Relaxed structures: Pt3Te4

Biaxial strain was applied to Pt3Te4 in the (0001) plane. Positive strain is tensile. The atoms and the rest of the lattice relaxed, so that the only stress is the imposed one.

Pt3Te4 (R-3m), -0.8% biaxial strain in the (0001) plane, relaxed in PBE+D3(BJ):
{"group": "R-3m", "cell": {"a": 3.973, "c": 35.18}, "sites": [["Pt", "3b", 0, 0, 0.5], ["Pt", "6c", 0, 0, 0.3542], ["Te", "6c", 0, 0, 0.0562], ["Te", "6c", 0, 0, 0.2064]]}

Pt3Te4 (R-3m), +0.8% biaxial strain in the (0001) plane, relaxed in PBE+D3(BJ):
{"group": "R-3m", "cell": {"a": 4.037, "c": 34.505}, "sites": [["Pt", "3b", 0, 0, 0.5], ["Pt", "6c", 0, 0, 0.354], ["Te", "6c", 0, 0, 0.0557], ["Te", "6c", 0, 0, 0.2062]]}

Pt3Te4 (R-3m), +1.6% biaxial strain in the (0001) plane, relaxed in PBE+D3(BJ):
{"group": "R-3m", "cell": {"a": 4.069, "c": 34.193}, "sites": [["Pt", "3b", 0, 0, 0.5], ["Pt", "6c", 0, 0, 0.354], ["Te", "6c", 0, 0, 0.0554], ["Te", "6c", 0, 0, 0.2061]]}

Pt3Te4 (R-3m), +1.6% biaxial strain in the (0001) plane, other dimensions held, relaxed in PBE+D3(BJ):
{"group": "R-3m", "cell": {"a": 4.069, "c": 34.841}, "sites": [["Pt", "3b", 0, 0, 0.5], ["Pt", "6c", 0, 0, 0.3538], ["Te", "6c", 0, 0, 0.0548], ["Te", "6c", 0, 0, 0.2056]]}
